Cs2Cd2SnTe4 (C2/m)

The starting structure is a calculated one from the Alexandria database (agm004558933).

We optimised the atoms and lattice with plane-wave r2SCAN in our DFT code, keeping the symmetry. We then ran the hybrid HSE06 (our DFT code) on the result. For comparison we relaxed it with PBEsol (our DFT code).

Computing times, on virtual CPUs of a shared AMD EPYC server
Method | k-points | One run
r2SCAN (our DFT code) | 5×3×5 | 87 s on 1 CPU
PBEsol (our DFT code) | 5×3×5 | 61 s on 1 CPU
r2SCAN+SOC (our DFT code) | 5×3×5 | 65 s on 4 CPUs
mTASK (VASP) | 5×3×5 | not given
PBE0 (VASP) | 3×2×3 | not given
HSE06 (our DFT code) | 3×2×3 | 57 s on 2 CPUs
One run is the wall time to compute the 9-atom cell from scratch, at fixed geometry with those k-points, plus any analysis of its bands, orbitals and charges, which differs between methods.

Spin-orbit coupling is left out of the properties listed below, though the crystal holds Te.

The crystal is monoclinic (C2/m). Its primitive cell in extended XYZ format, in Å:
9
Lattice="0 4.7149 0 -2.8586 0 8.543 8.7036 -2.3574 -0.0131" pbc="T T T"
Cd 5.693 0 0.209
Cd 0.152 2.357 8.321
Sn 0 0 0
Te 2.993 0 1.463
Te 2.852 2.357 7.067
Te 7.787 0 2.021
Te -1.942 2.357 6.509
Cs 0.648 0 4.733
Cs 5.197 2.357 3.797

Sn has 6 Te at 3.25 to 3.33 Å.

Property | Method and value
Band gap (eV) | r2SCAN gives 1.12, HSE06 gives 1.49, PBEsol gives 0.90
Formation energy (eV/atom) | r2SCAN gives −0.796, PBEsol gives −0.646
Volume per atom (Å³) | r2SCAN gives 38.93, PBEsol gives 36.81
Mean static permittivity | PBEsol gives 22.3
Bulk modulus (GPa) | PBEsol gives 21
Harmonic-mean electron mass (m_e) | r2SCAN gives 0.342

In r2SCAN the gap is indirect; the valence edge is mainly Te p; the conduction edge is mainly Cd s and Sn p. PBE0 typically makes a semiconductor's gap 0.5 eV too wide. The hybrid PBE0 in the program VASP disagrees on the band gap, giving 2.12 eV.

At 0 K, r2SCAN finds a vibration that is very soft or unstable, though PBEsol finds no imaginary vibration at the zone centre.